Relaxed structures: SrMoPO2

Hydrostatic pressure was applied to SrMoPO2. The atoms and the lattice relaxed at each pressure.

SrMoPO2 (P4/mmm), unstable to distortion according to a learned potential, relaxed in MS-B86bl (VASP):
{"group": "P4/mmm", "cell": {"a": 4.046, "c": 4.865}, "sites": [["Mo", "1d", 0.5, 0.5, 0.5], ["O", "2e", 0, 0.5, 0.5], ["P", "1c", 0.5, 0.5, 0], ["Sr", "1a", 0, 0, 0]]}

SrMoPO2 (P4/mmm), at 4 GPa, relaxed in r2SCAN (VASP):
{"group": "P4/mmm", "cell": {"a": 4.005, "c": 4.759}, "sites": [["Mo", "1d", 0.5, 0.5, 0.5], ["O", "2e", 0, 0.5, 0.5], ["P", "1c", 0.5, 0.5, 0], ["Sr", "1a", 0, 0, 0]]}

SrMoPO2 (P4/mmm), at 4 GPa, relaxed in PBEsol (ABINIT):
{"group": "P4/mmm", "cell": {"a": 3.968, "c": 4.744}, "sites": [["Mo", "1d", 0.5, 0.5, 0.5], ["O", "2e", 0, 0.5, 0.5], ["P", "1c", 0.5, 0.5, 0], ["Sr", "1a", 0, 0, 0]]}

SrMoPO2 (P4/mmm), at 4 GPa, relaxed in MS-B86bl (VASP):
{"group": "P4/mmm", "cell": {"a": 4.016, "c": 4.802}, "sites": [["Mo", "1d", 0.5, 0.5, 0.5], ["O", "2e", 0, 0.5, 0.5], ["P", "1c", 0.5, 0.5, 0], ["Sr", "1a", 0, 0, 0]]}

SrMoPO2 (P4/mmm), at 8 GPa, relaxed in r2SCAN (VASP):
{"group": "P4/mmm", "cell": {"a": 3.979, "c": 4.711}, "sites": [["Mo", "1d", 0.5, 0.5, 0.5], ["O", "2e", 0, 0.5, 0.5], ["P", "1c", 0.5, 0.5, 0], ["Sr", "1a", 0, 0, 0]]}

SrMoPO2 (P4/mmm), at 8 GPa, relaxed in PBEsol (ABINIT):
{"group": "P4/mmm", "cell": {"a": 3.943, "c": 4.695}, "sites": [["Mo", "1d", 0.5, 0.5, 0.5], ["O", "2e", 0, 0.5, 0.5], ["P", "1c", 0.5, 0.5, 0], ["Sr", "1a", 0, 0, 0]]}

SrMoPO2 (P4/mmm), at 8 GPa, relaxed in MS-B86bl (VASP):
{"group": "P4/mmm", "cell": {"a": 3.988, "c": 4.749}, "sites": [["Mo", "1d", 0.5, 0.5, 0.5], ["O", "2e", 0, 0.5, 0.5], ["P", "1c", 0.5, 0.5, 0], ["Sr", "1a", 0, 0, 0]]}

SrMoPO2 (P4/mmm), at 12 GPa, relaxed in r2SCAN (VASP):
{"group": "P4/mmm", "cell": {"a": 3.955, "c": 4.667}, "sites": [["Mo", "1d", 0.5, 0.5, 0.5], ["O", "2e", 0, 0.5, 0.5], ["P", "1c", 0.5, 0.5, 0], ["Sr", "1a", 0, 0, 0]]}

SrMoPO2 (P4/mmm), at 12 GPa, relaxed in PBEsol (ABINIT):
{"group": "P4/mmm", "cell": {"a": 3.92, "c": 4.651}, "sites": [["Mo", "1d", 0.5, 0.5, 0.5], ["O", "2e", 0, 0.5, 0.5], ["P", "1c", 0.5, 0.5, 0], ["Sr", "1a", 0, 0, 0]]}

SrMoPO2 (P4/mmm), at 12 GPa, relaxed in MS-B86bl (VASP):
{"group": "P4/mmm", "cell": {"a": 3.963, "c": 4.702}, "sites": [["Mo", "1d", 0.5, 0.5, 0.5], ["O", "2e", 0, 0.5, 0.5], ["P", "1c", 0.5, 0.5, 0], ["Sr", "1a", 0, 0, 0]]}

SrMoPO2 (P4/mmm), at 16 GPa, relaxed in r2SCAN (VASP):
{"group": "P4/mmm", "cell": {"a": 3.932, "c": 4.629}, "sites": [["Mo", "1d", 0.5, 0.5, 0.5], ["O", "2e", 0, 0.5, 0.5], ["P", "1c", 0.5, 0.5, 0], ["Sr", "1a", 0, 0, 0]]}

SrMoPO2 (P4/mmm), at 16 GPa, relaxed in PBEsol (ABINIT):
{"group": "P4/mmm", "cell": {"a": 3.898, "c": 4.611}, "sites": [["Mo", "1d", 0.5, 0.5, 0.5], ["O", "2e", 0, 0.5, 0.5], ["P", "1c", 0.5, 0.5, 0], ["Sr", "1a", 0, 0, 0]]}

SrMoPO2 (P4/mmm), at 16 GPa, relaxed in MS-B86bl (VASP):
{"group": "P4/mmm", "cell": {"a": 3.94, "c": 4.66}, "sites": [["Mo", "1d", 0.5, 0.5, 0.5], ["O", "2e", 0, 0.5, 0.5], ["P", "1c", 0.5, 0.5, 0], ["Sr", "1a", 0, 0, 0]]}
